Relaxed structures: CaNi2Si2

In CaNi2Si2, every Ni atom was replaced by Cu or Pd. Each began in the structure of CaNi2Si2, and the atoms and the lattice relaxed within its symmetry.

CaNi2Si2 (I4/mmm), relaxed in AM05 (VASP):
{"group": "I4/mmm", "cell": {"a": 3.944, "c": 9.561}, "sites": [["Ca", "2a", 0, 0, 0], ["Ni", "4d", 0, 0.5, 0.25], ["Si", "4e", 0, 0, 0.3698]]}

CaCu2Si2 (I4/mmm), relaxed in AM05 (VASP):
{"group": "I4/mmm", "cell": {"a": 4.008, "c": 9.81}, "sites": [["Ca", "2a", 0, 0, 0], ["Cu", "4d", 0, 0.5, 0.25], ["Si", "4e", 0, 0, 0.3797]]}

CaPd2Si2 (I4/mmm), relaxed in AM05 (VASP):
{"group": "I4/mmm", "cell": {"a": 4.159, "c": 9.827}, "sites": [["Ca", "2a", 0, 0, 0], ["Pd", "4d", 0, 0.5, 0.25], ["Si", "4e", 0, 0, 0.3789]]}

CaPd2Si2 (I4/mmm), held on the lattice of CaNi2Si2, relaxed in AM05 (VASP):
{"group": "I4/mmm", "cell": {"a": 3.944, "c": 9.561}, "sites": [["Ca", "2a", 0, 0, 0], ["Pd", "4d", 0, 0.5, 0.25], ["Si", "4e", 0, 0, 0.3842]]}

CaPd2Si2 (I4/mmm), held on the lattice of CaNi2Si2, relaxed in r2SCAN (our DFT code):
{"group": "I4/mmm", "cell": {"a": 3.963, "c": 9.636}, "sites": [["Ca", "2a", 0, 0, 0], ["Pd", "4d", 0, 0.5, 0.25], ["Si", "4e", 0, 0, 0.3846]]}
